Relaxed structures: NbRu3

In NbRu3, one Ru atom in 24 was replaced by Si, Sc or Zr. All runs used one cell of 32 atoms, in which the atoms and the lattice relaxed.

Si substituting for Ru in NbRu3 (Pm-3m), 1 in 24, relaxed in r2SCAN:
{"group": "P4/mmm", "cell": {"a": 7.774, "c": 7.66}, "sites": [["Nb", "4j", 0.257, 0.257, 0], ["Nb", "4k", 0.2474, 0.2474, 0.5], ["Ru", "1b", 0, 0, 0.5], ["Ru", "1c", 0.5, 0.5, 0], ["Ru", "1d", 0.5, 0.5, 0.5], ["Ru", "2e", 0, 0.5, 0.5], ["Ru", "2f", 0, 0.5, 0], ["Ru", "8s", 0, 0.2485, 0.2461], ["Ru", "8t", 0.2497, 0.5, 0.2511], ["Si", "1a", 0, 0, 0]]}

Si substituting for Ru in NbRu3 (Pm-3m), 1 in 24, relaxed in PBEsol:
{"group": "P4/mmm", "cell": {"a": 7.73, "c": 7.631}, "sites": [["Nb", "4j", 0.2565, 0.2565, 0], ["Nb", "4k", 0.2481, 0.2481, 0.5], ["Ru", "1b", 0, 0, 0.5], ["Ru", "1c", 0.5, 0.5, 0], ["Ru", "1d", 0.5, 0.5, 0.5], ["Ru", "2e", 0, 0.5, 0.5], ["Ru", "2f", 0, 0.5, 0], ["Ru", "8s", 0, 0.2488, 0.2471], ["Ru", "8t", 0.2497, 0.5, 0.2507], ["Si", "1a", 0, 0, 0]]}

Si substituting for Ru in NbRu3 (Pm-3m), 1 in 24, relaxed in r2SCAN+rVV10:
{"group": "P4/mmm", "cell": {"a": 7.755, "c": 7.64}, "sites": [["Nb", "4j", 0.257, 0.257, 0], ["Nb", "4k", 0.2475, 0.2475, 0.5], ["Ru", "1b", 0, 0, 0.5], ["Ru", "1c", 0.5, 0.5, 0], ["Ru", "1d", 0.5, 0.5, 0.5], ["Ru", "2e", 0, 0.5, 0.5], ["Ru", "2f", 0, 0.5, 0], ["Ru", "8s", 0, 0.2485, 0.2461], ["Ru", "8t", 0.2497, 0.5, 0.2511], ["Si", "1a", 0, 0, 0]]}

Sc substituting for Ru in NbRu3 (Pm-3m), 1 in 24, relaxed in r2SCAN:
{"group": "P4/mmm", "cell": {"a": 7.852, "c": 7.645}, "sites": [["Nb", "4j", 0.2654, 0.2654, 0], ["Nb", "4k", 0.2455, 0.2455, 0.5], ["Ru", "1b", 0, 0, 0.5], ["Ru", "1c", 0.5, 0.5, 0], ["Ru", "1d", 0.5, 0.5, 0.5], ["Ru", "2e", 0, 0.5, 0.5], ["Ru", "2f", 0, 0.5, 0], ["Ru", "8s", 0, 0.2567, 0.2512], ["Ru", "8t", 0.2515, 0.5, 0.2545], ["Sc", "1a", 0, 0, 0]]}

Sc substituting for Ru in NbRu3 (Pm-3m), 1 in 24, relaxed in PBEsol:
{"group": "P4/mmm", "cell": {"a": 7.797, "c": 7.625}, "sites": [["Nb", "4j", 0.2641, 0.2641, 0], ["Nb", "4k", 0.2469, 0.2469, 0.5], ["Ru", "1b", 0, 0, 0.5], ["Ru", "1c", 0.5, 0.5, 0], ["Ru", "1d", 0.5, 0.5, 0.5], ["Ru", "2e", 0, 0.5, 0.5], ["Ru", "2f", 0, 0.5, 0], ["Ru", "8s", 0, 0.2559, 0.2519], ["Ru", "8t", 0.251, 0.5, 0.2535], ["Sc", "1a", 0, 0, 0]]}

Sc substituting for Ru in NbRu3 (Pm-3m), 1 in 24, relaxed in r2SCAN+rVV10:
{"group": "P4/mmm", "cell": {"a": 7.829, "c": 7.628}, "sites": [["Nb", "4j", 0.265, 0.265, 0], ["Nb", "4k", 0.2458, 0.2458, 0.5], ["Ru", "1b", 0, 0, 0.5], ["Ru", "1c", 0.5, 0.5, 0], ["Ru", "1d", 0.5, 0.5, 0.5], ["Ru", "2e", 0, 0.5, 0.5], ["Ru", "2f", 0, 0.5, 0], ["Ru", "8s", 0, 0.2565, 0.2511], ["Ru", "8t", 0.2514, 0.5, 0.2543], ["Sc", "1a", 0, 0, 0]]}

Zr substituting for Ru in NbRu3 (Pm-3m), 1 in 24, relaxed in r2SCAN:
{"group": "P4/mmm", "cell": {"a": 7.869, "c": 7.642}, "sites": [["Nb", "4j", 0.268, 0.268, 0], ["Nb", "4k", 0.2443, 0.2443, 0.5], ["Ru", "1b", 0, 0, 0.5], ["Ru", "1c", 0.5, 0.5, 0], ["Ru", "1d", 0.5, 0.5, 0.5], ["Ru", "2e", 0, 0.5, 0.5], ["Ru", "2f", 0, 0.5, 0], ["Ru", "8s", 0, 0.2579, 0.2503], ["Ru", "8t", 0.2511, 0.5, 0.2558], ["Zr", "1a", 0, 0, 0]]}

Zr substituting for Ru in NbRu3 (Pm-3m), 1 in 24, relaxed in PBEsol:
{"group": "P4/mmm", "cell": {"a": 7.811, "c": 7.626}, "sites": [["Nb", "4j", 0.2666, 0.2666, 0], ["Nb", "4k", 0.2458, 0.2458, 0.5], ["Ru", "1b", 0, 0, 0.5], ["Ru", "1c", 0.5, 0.5, 0], ["Ru", "1d", 0.5, 0.5, 0.5], ["Ru", "2e", 0, 0.5, 0.5], ["Ru", "2f", 0, 0.5, 0], ["Ru", "8s", 0, 0.2571, 0.251], ["Ru", "8t", 0.2507, 0.5, 0.2548], ["Zr", "1a", 0, 0, 0]]}

Zr substituting for Ru in NbRu3 (Pm-3m), 1 in 24, relaxed in r2SCAN+rVV10:
{"group": "P4/mmm", "cell": {"a": 7.846, "c": 7.626}, "sites": [["Nb", "4j", 0.2676, 0.2676, 0], ["Nb", "4k", 0.2448, 0.2448, 0.5], ["Ru", "1b", 0, 0, 0.5], ["Ru", "1c", 0.5, 0.5, 0], ["Ru", "1d", 0.5, 0.5, 0.5], ["Ru", "2e", 0, 0.5, 0.5], ["Ru", "2f", 0, 0.5, 0], ["Ru", "8s", 0, 0.2576, 0.2504], ["Ru", "8t", 0.251, 0.5, 0.2556], ["Zr", "1a", 0, 0, 0]]}
